Relaxed structures: Ga4AlN2P3

In Ga4AlN2P3, one Ga atom in 12 (site 3 of 4) was replaced by Si, Ge or Pb. All runs used one cell of 30 atoms, in which the atoms and the lattice relaxed.

Ga4AlN2P3 (R3m), relaxed in r2SCAN:
{"group": "R3m", "cell": {"a": 3.6, "c": 44.193}, "sites": [["Al", "3a", 0, 0, 0.392], ["Ga", "3a", 0, 0, 0.0033], ["Ga", "3a", 0, 0, 0.2064], ["Ga", "3a", 0, 0, 0.5963], ["Ga", "3a", 0, 0, 0.7994], ["N", "3a", 0, 0, 0.3494], ["N", "3a", 0, 0, 0.5522], ["P", "3a", 0, 0, 0.1534], ["P", "3a", 0, 0, 0.7468], ["P", "3a", 0, 0, 0.9505]]}

Ga4AlN2P3 (R3m), relaxed in HSE03:
{"group": "R3m", "cell": {"a": 3.602, "c": 44.3}, "sites": [["Al", "3a", 0, 0, 0.6081], ["Ga", "3a", 0, 0, 0.2006], ["Ga", "3a", 0, 0, 0.4037], ["Ga", "3a", 0, 0, 0.7935], ["Ga", "3a", 0, 0, 0.9965], ["N", "3a", 0, 0, 0.4478], ["N", "3a", 0, 0, 0.6505], ["P", "3a", 0, 0, 0.0494], ["P", "3a", 0, 0, 0.2533], ["P", "3a", 0, 0, 0.8465]]}

Ga4AlN2P3 (R3m), relaxed in HSE06:
{"group": "R3m", "cell": {"a": 3.599, "c": 44.27}, "sites": [["Al", "3a", 0, 0, 0.6081], ["Ga", "3a", 0, 0, 0.2006], ["Ga", "3a", 0, 0, 0.4037], ["Ga", "3a", 0, 0, 0.7935], ["Ga", "3a", 0, 0, 0.9965], ["N", "3a", 0, 0, 0.4478], ["N", "3a", 0, 0, 0.6505], ["P", "3a", 0, 0, 0.0494], ["P", "3a", 0, 0, 0.2533], ["P", "3a", 0, 0, 0.8465]]}

Si substituting for Ga (site 3 of 4) in Ga4AlN2P3 (R3m), 1 in 12, relaxed in r2SCAN:
30
Lattice="0.0169 -6.3116 -0.0024 -5.4229 3.1704 -0.0077 1.7832 -1.0625 -14.5821" pbc="T T T"
P -3.602 -4.162 -12.379
P -0.064 -4.236 -12.403
P -1.816 -1.098 -12.403
Ga 0.035 -2.134 -11.516
Ga -3.664 -2.05 -11.464
Ga -1.882 0.982 -11.471
N -4.025 -1.725 -9.574
N -2.002 0.518 -9.58
N 0.367 -2.088 -9.541
Ga -1.454 -2.969 -9.087
Si -3.634 -0.045 -9.094
Ga -0.055 -6.22 -9.001
P -1.779 -3.139 -6.751
P -3.608 0 -6.807
P 0.01 -6.296 -6.69
Ga -3.611 2.094 -5.892
Ga 0.02 -4.192 -5.822
Ga -1.817 -1.048 -5.836
P -3.615 2.102 -3.554
P 0.007 -4.197 -3.503
P -1.811 -1.049 -3.515
Al -3.617 -2.117 -2.606
Al 0.001 -2.1 -2.57
Al -1.822 1.049 -2.584
N -3.624 -2.123 -0.733
N -0.009 -2.107 -0.69
N -1.824 1.039 -0.707
Ga -3.615 -0.016 -0.153
Ga 0.017 -6.304 -0.136
Ga -1.835 -3.16 -0.149

Si substituting for Ga (site 3 of 4) in Ga4AlN2P3 (R3m), 1 in 12, relaxed in PBEsol (doubtful: it relaxed to a cell whose proportions differ from the given one's by over 8%):
30
Lattice="-0.005 -6.2283 -0.0001 -5.3914 3.1098 -0.0004 1.7957 -1.0369 -14.6465" pbc="T T T"
P -0.057 -4.157 -12.445
P -3.585 -4.115 -12.444
P -1.772 -1.072 -12.447
Ga 0.054 -2.089 -11.473
Ga -3.621 -2.02 -11.488
Ga -1.84 0.995 -11.467
N 0.514 -1.943 -9.585
N -3.954 -1.725 -9.585
N -1.927 0.505 -9.586
Ga -1.835 -3.078 -9.308
Si -3.59 -0.011 -9.124
Ga 0.001 -0.009 -9.041
P -1.807 -3.115 -6.867
P -3.596 -0.007 -6.829
P -0.002 -0.002 -6.718
Ga -3.569 -4.159 -5.876
Ga -0.023 -4.123 -5.88
Ga -1.814 -1.07 -5.872
P -0.009 -4.141 -3.555
P -3.592 2.059 -3.552
P -1.801 -1.045 -3.549
Al -3.603 -2.085 -2.593
Al -0.003 -2.076 -2.557
Al -1.792 1.034 -2.571
N -3.6 -2.085 -0.716
N -0.003 -2.076 -0.673
N -1.792 1.034 -0.691
Ga 0.007 -6.215 -0.131
Ga -1.822 -3.117 -0.136
Ga -3.588 -0.025 -0.136

Si substituting for Ga (site 3 of 4) in Ga4AlN2P3 (R3m), 1 in 12, relaxed in HSE03:
30
Lattice="0.0154 -6.3221 -0.0029 -5.4278 3.1744 -0.0083 1.7827 -1.0648 -14.6129" pbc="T T T"
P -3.606 -4.168 -12.411
P -0.07 -4.246 -12.433
P -1.82 -1.104 -12.434
Ga -3.672 -2.054 -11.482
Ga 0.039 -2.139 -11.542
Ga -1.889 0.978 -11.491
N 0.376 -2.088 -9.566
N -4.052 -1.725 -9.598
N -2.009 0.495 -9.606
Ga -1.417 -2.95 -9.098
Si -3.64 -0.053 -9.122
Ga -0.068 -6.213 -9.023
P -1.782 -3.145 -6.764
P -3.615 -0.005 -6.831
P 0.005 -6.306 -6.706
Ga -3.619 2.091 -5.908
Ga 0.02 -4.199 -5.828
Ga -1.823 -1.049 -5.844
P -3.619 2.105 -3.56
P 0.005 -4.204 -3.502
P -1.814 -1.051 -3.515
Al -3.622 -2.124 -2.607
Al 0.001 -2.103 -2.571
Al -1.825 1.05 -2.584
N -3.629 -2.13 -0.735
N -0.01 -2.111 -0.692
N -1.827 1.039 -0.708
Ga -1.84 -3.166 -0.156
Ga -3.62 -0.018 -0.16
Ga 0.015 -6.316 -0.144

Si substituting for Ga (site 3 of 4) in Ga4AlN2P3 (R3m), 1 in 12, relaxed in HSE06:
30
Lattice="0.0142 -6.3157 -0.0029 -5.4225 3.1701 -0.0086 1.7802 -1.0634 -14.603" pbc="T T T"
P -3.604 -4.164 -12.403
P -0.072 -4.242 -12.425
P -1.82 -1.103 -12.426
Ga -3.67 -2.052 -11.474
Ga 0.037 -2.136 -11.534
Ga -1.887 0.977 -11.483
N 0.376 -2.082 -9.559
N -4.052 -1.724 -9.592
N -2.007 0.49 -9.6
Ga -1.413 -2.945 -9.092
Si -3.637 -0.054 -9.116
Ga -0.069 -6.209 -9.017
P -1.782 -3.143 -6.761
P -3.612 -0.006 -6.827
P 0.003 -6.3 -6.702
Ga -3.616 2.088 -5.905
Ga 0.019 -4.195 -5.824
Ga -1.821 -1.048 -5.84
P -3.616 2.102 -3.559
P 0.004 -4.199 -3.5
P -1.813 -1.05 -3.513
Al -3.619 -2.122 -2.605
Al 0.001 -2.101 -2.569
Al -1.823 1.049 -2.582
N -3.626 -2.128 -0.734
N -0.01 -2.108 -0.691
N -1.825 1.038 -0.707
Ga -1.839 -3.163 -0.155
Ga -3.618 -0.019 -0.159
Ga 0.014 -6.31 -0.143

Ge substituting for Ga (site 3 of 4) in Ga4AlN2P3 (R3m), 1 in 12, relaxed in r2SCAN:
30
Lattice="0 -6.2723 0.0001 -5.432 3.1362 -0.0001 1.8103 -1.0452 -14.6895" pbc="T T T"
P -3.622 -4.172 -12.5
P -0.008 -4.186 -12.5
P -1.803 -1.05 -12.501
Ga -3.622 -2.078 -11.602
Ga 0.01 -2.097 -11.602
Ga -1.822 1.039 -11.602
N 0.046 -2.117 -9.632
N -3.621 -2.037 -9.632
N -1.857 1.019 -9.632
Ga -1.811 -3.136 -9.098
Ge -3.621 0 -9.12
Ga 0 0 -9.098
P -1.811 -3.136 -6.756
P -3.621 0 -6.763
P 0 0 -6.756
Ga -3.622 -4.171 -5.853
Ga -0.009 -4.186 -5.853
Ga -1.801 -1.051 -5.853
P 0.004 -4.178 -3.529
P -1.814 -1.044 -3.529
P -3.622 2.086 -3.529
Al -1.808 -5.226 -2.586
Al -3.621 -2.093 -2.586
Al -0.002 -2.089 -2.581
N -1.809 -5.226 -0.709
N -3.621 -2.092 -0.71
N -0.001 -2.09 -0.703
Ga 0 -6.268 -0.159
Ga -1.814 -3.138 -0.159
Ga -3.618 -0.002 -0.16

Ge substituting for Ga (site 3 of 4) in Ga4AlN2P3 (R3m), 1 in 12, relaxed in PBEsol (doubtful: it relaxed to a cell whose proportions differ from the given one's by over 8%):
30
Lattice="0.0001 -6.255 0.0001 -5.4171 3.1275 -0.0002 1.8051 -1.0422 -14.6896" pbc="T T T"
P -3.612 -4.159 -12.504
P -0.01 -4.175 -12.504
P -1.797 -1.048 -12.505
Ga -3.612 -2.07 -11.599
Ga 0.012 -2.092 -11.599
Ga -1.819 1.035 -11.599
N 0.05 -2.114 -9.628
N -3.611 -2.026 -9.628
N -1.857 1.013 -9.628
Ga -1.806 -3.127 -9.105
Ge -3.611 0 -9.119
Ga 0 0 -9.105
P -1.806 -3.128 -6.764
P -3.611 0 -6.764
P 0 0 -6.764
Ga -3.612 -4.158 -5.853
Ga -0.01 -4.175 -5.853
Ga -1.795 -1.049 -5.853
P 0.004 -4.166 -3.534
P -1.809 -1.041 -3.534
P -3.613 2.08 -3.534
Al -1.803 -5.211 -2.581
Al -3.611 -2.088 -2.581
Al -0.003 -2.083 -2.575
N -1.804 -5.212 -0.699
N -3.611 -2.086 -0.699
N -0.001 -2.084 -0.692
Ga 0 -6.251 -0.162
Ga -1.809 -3.13 -0.162
Ga -3.608 -0.002 -0.164

Ge substituting for Ga (site 3 of 4) in Ga4AlN2P3 (R3m), 1 in 12, relaxed in HSE03:
30
Lattice="0 -6.2753 0 -5.4345 3.1376 -0.0001 1.8112 -1.0457 -14.7301" pbc="T T T"
P -3.623 -4.17 -12.54
P -0.012 -4.19 -12.54
P -1.8 -1.052 -12.541
Ga -3.623 -2.073 -11.629
Ga 0.016 -2.101 -11.629
Ga -1.828 1.036 -11.629
N 0.072 -2.134 -9.657
N -3.623 -2.008 -9.657
N -1.884 1.004 -9.657
Ga -1.812 -3.137 -9.128
Ge -3.623 0 -9.146
Ga 0 0 -9.128
P -1.812 -3.138 -6.779
P -3.623 0 -6.789
P 0 0 -6.779
Ga -3.624 -4.174 -5.864
Ga -0.009 -4.188 -5.864
Ga -1.802 -1.051 -5.864
P 0.004 -4.18 -3.533
P -1.814 -1.044 -3.533
P -3.624 2.087 -3.533
Al -1.809 -5.228 -2.587
Al -3.623 -2.095 -2.587
Al -0.003 -2.09 -2.581
N -1.81 -5.229 -0.712
N -3.623 -2.093 -0.712
N -0.001 -2.091 -0.704
Ga 0 -6.27 -0.168
Ga -1.816 -3.14 -0.168
Ga -3.619 -0.003 -0.17

Ge substituting for Ga (site 3 of 4) in Ga4AlN2P3 (R3m), 1 in 12, relaxed in HSE06:
30
Lattice="0 -6.2692 0 -5.4292 3.1346 -0.0001 1.8094 -1.0447 -14.7194" pbc="T T T"
P -3.62 -4.166 -12.531
P -0.012 -4.186 -12.531
P -1.798 -1.051 -12.532
Ga -3.62 -2.071 -11.62
Ga 0.016 -2.099 -11.619
Ga -1.826 1.035 -11.62
N 0.073 -2.132 -9.65
N -3.619 -2.005 -9.65
N -1.883 1.002 -9.65
Ga -1.81 -3.134 -9.122
Ge -3.619 0 -9.139
Ga 0 0 -9.122
P -1.81 -3.135 -6.775
P -3.619 0 -6.785
P 0 0 -6.775
Ga -3.62 -4.17 -5.861
Ga -0.009 -4.184 -5.861
Ga -1.801 -1.05 -5.861
P 0.004 -4.176 -3.531
P -1.812 -1.043 -3.531
P -3.621 2.085 -3.531
Al -1.807 -5.223 -2.585
Al -3.62 -2.093 -2.585
Al -0.003 -2.088 -2.579
N -1.808 -5.223 -0.711
N -3.62 -2.091 -0.711
N -0.001 -2.089 -0.703
Ga 0 -6.264 -0.167
Ga -1.814 -3.137 -0.167
Ga -3.615 -0.003 -0.169

Pb substituting for Ga (site 3 of 4) in Ga4AlN2P3 (R3m), 1 in 12, relaxed in r2SCAN:
30
Lattice="-0.0003 -6.3074 0 -5.462 3.1535 -0.0001 1.8205 -1.0511 -14.8376" pbc="T T T"
P 0.05 -4.176 -12.651
P -3.641 2.044 -12.651
P -1.872 -1.022 -12.647
Ga -1.746 -5.213 -11.723
Ga -3.642 -2.19 -11.723
Ga -0.075 -2.059 -11.724
N -1.47 -5.054 -9.81
N -3.642 -2.508 -9.81
N -0.349 -1.901 -9.81
Pb -3.641 0 -9.322
Ga -1.82 -3.154 -9.24
Ga 0 -0.001 -9.24
P -1.82 -3.153 -6.831
P 0 -0.001 -6.831
P -3.644 0.001 -6.656
Ga -3.64 -4.163 -5.866
Ga -0.036 -4.227 -5.866
Ga -1.788 -1.07 -5.867
P -3.637 -4.193 -3.53
P -0.009 -4.215 -3.53
P -1.817 -1.053 -3.53
Al -3.642 -2.097 -2.577
Al 0.004 -2.105 -2.603
Al -1.825 1.049 -2.577
N -3.641 -2.097 -0.699
N 0.005 -2.105 -0.731
N -1.826 1.048 -0.699
Ga -1.804 -3.144 -0.148
Ga -3.658 0.009 -0.143
Ga 0 -0.019 -0.148

Pb substituting for Ga (site 3 of 4) in Ga4AlN2P3 (R3m), 1 in 12, relaxed in PBEsol (doubtful: it relaxed to a cell whose proportions differ from the given one's by over 8%):
30
Lattice="-0.0003 -6.2844 0 -5.4419 3.1419 0 1.8139 -1.0472 -14.8468" pbc="T T T"
P 0.057 -4.157 -12.659
P -1.871 -1.015 -12.656
P -3.628 2.029 -12.659
Ga -1.734 -5.19 -11.713
Ga -3.628 -2.188 -11.713
Ga -0.08 -2.049 -11.714
N -1.449 -5.026 -9.807
N -3.628 -2.516 -9.807
N -0.363 -1.885 -9.808
Pb -3.628 0 -9.375
Ga -1.814 -3.142 -9.245
Ga 0 -0.001 -9.245
P -1.813 -3.141 -6.84
P -0.001 -0.002 -6.84
P -3.631 0.001 -6.7
Ga -3.626 -4.155 -5.873
Ga -0.029 -4.208 -5.873
Ga -1.789 -1.062 -5.873
P -3.623 -4.178 -3.541
P -0.007 -4.2 -3.541
P -1.813 -1.048 -3.541
Al -3.628 -2.091 -2.569
Al 0.004 -2.097 -2.599
Al -1.818 1.045 -2.569
N -3.628 -2.09 -0.686
N 0.004 -2.097 -0.723
N -1.818 1.045 -0.686
Ga -1.797 -3.132 -0.149
Ga -3.645 0.009 -0.144
Ga 0 -0.02 -0.149

Pb substituting for Ga (site 3 of 4) in Ga4AlN2P3 (R3m), 1 in 12, relaxed in HSE03:
30
Lattice="-0.0003 -6.3161 0.0001 -5.4694 3.1578 -0.0002 1.8228 -1.0524 -14.8592" pbc="T T T"
P 0.045 -4.184 -12.674
P -1.869 -1.026 -12.67
P -3.646 2.053 -12.675
Ga -1.756 -5.224 -11.748
Ga -3.647 -2.184 -11.748
Ga -0.067 -2.067 -11.748
N -1.51 -5.082 -9.823
N -3.647 -2.468 -9.823
N -0.312 -1.925 -9.823
Ga -1.823 -3.158 -9.26
Pb -3.647 0 -9.298
Ga 0 0 -9.26
P -1.823 -3.157 -6.847
P 0 -0.001 -6.847
P -3.648 0.001 -6.649
Ga -3.645 -4.16 -5.872
Ga -0.044 -4.237 -5.872
Ga -1.783 -1.076 -5.872
P -3.643 -4.199 -3.527
P -0.009 -4.22 -3.527
P -1.82 -1.055 -3.527
Al -3.647 -2.101 -2.58
Al 0.004 -2.108 -2.602
Al -1.827 1.05 -2.58
N -3.646 -2.1 -0.703
N 0.005 -2.108 -0.73
N -1.828 1.05 -0.703
Ga -1.809 -3.15 -0.158
Ga -3.661 0.008 -0.152
Ga 0 -0.017 -0.158

Pb substituting for Ga (site 3 of 4) in Ga4AlN2P3 (R3m), 1 in 12, relaxed in HSE06:
30
Lattice="-0.0003 -6.3152 0.0001 -5.4687 3.1574 -0.0001 1.8226 -1.0523 -14.8184" pbc="T T T"
P 0.039 -4.188 -12.639
P -1.863 -1.03 -12.635
P -3.646 2.06 -12.639
Ga -1.765 -5.229 -11.729
Ga -3.647 -2.172 -11.729
Ga -0.058 -2.072 -11.73
N -1.554 -5.107 -9.793
N -3.646 -2.417 -9.793
N -0.268 -1.95 -9.793
Ga -1.823 -3.158 -9.229
Pb -3.646 0 -9.222
Ga 0 0 -9.229
P -1.823 -3.157 -6.831
P 0 -0.001 -6.831
P -3.647 0.001 -6.599
Ga -0.052 -4.241 -5.86
Ga -3.645 -4.15 -5.86
Ga -1.774 -1.081 -5.86
P -3.643 -4.198 -3.518
P -0.009 -4.219 -3.518
P -1.818 -1.055 -3.518
Al -3.646 -2.1 -2.582
Al 0.004 -2.107 -2.601
Al -1.827 1.05 -2.582
N -3.646 -2.099 -0.704
N 0.005 -2.108 -0.728
N -1.828 1.049 -0.704
Ga -1.81 -3.15 -0.162
Ga -3.658 0.007 -0.156
Ga 0 -0.015 -0.162
